Relaxed structures: Au4Cu5

In Au4Cu5, one Cu atom in 15 (next to 6 Au and 6 Cu) was replaced by Zn or Pt. All runs used one cell of 27 atoms, in which the atoms and the lattice relaxed.

Au4Cu5 (I4/mmm), relaxed in PBEsol (Quantum ESPRESSO):
{"group": "I4/mmm", "cell": {"a": 8.087, "c": 3.828}, "sites": [["Au", "8i", 0, 0.3173, 0], ["Cu", "2a", 0, 0, 0], ["Cu", "8h", 0.1614, 0.1614, 0.5]]}

Zn substituting for Cu (next to 6 Au and 6 Cu) in Au4Cu5 (I4/mmm), 1 in 15, relaxed in PBEsol (Quantum ESPRESSO):
{"group": "Fmm2", "cell": {"a": 11.433, "b": 11.536, "c": 11.444}, "sites": [["Au", "8d", 0.1586, 0, 0.1581], ["Au", "8d", 0.1589, 0, 0.8412], ["Au", "16e", 0.1587, 0.167, 0.3414], ["Au", "16e", 0.1589, 0.1667, 0.659], ["Cu", "4a", 0, 0, 0.6611], ["Cu", "4a", 0, 0, 0.9995], ["Cu", "8c", 0, 0.1663, 0.8389], ["Cu", "8c", 0, 0.1675, 0.1596], ["Cu", "8c", 0, 0.1677, 0.5008], ["Cu", "8d", 0.1624, 0, 0.501], ["Cu", "16e", 0.1615, 0.1667, 0], ["Zn", "4a", 0, 0, 0.3389]]}

Pt substituting for Cu (next to 6 Au and 6 Cu) in Au4Cu5 (I4/mmm), 1 in 15, relaxed in PBEsol (Quantum ESPRESSO):
{"group": "Fmm2", "cell": {"a": 11.547, "b": 11.579, "c": 11.345}, "sites": [["Au", "8d", 0.156, 0, 0.1603], ["Au", "8d", 0.1624, 0, 0.8417], ["Au", "16e", 0.1576, 0.1676, 0.3426], ["Au", "16e", 0.1635, 0.1692, 0.6574], ["Cu", "4a", 0, 0, 0.3432], ["Cu", "4a", 0, 0, 0.9986], ["Cu", "8c", 0, 0.1647, 0.8357], ["Cu", "8c", 0, 0.1673, 0.1632], ["Cu", "8c", 0, 0.1712, 0.5012], ["Cu", "8d", 0.1657, 0, 0.4997], ["Cu", "16e", 0.1587, 0.1648, 0.9993], ["Pt", "4a", 0, 0, 0.6571]]}
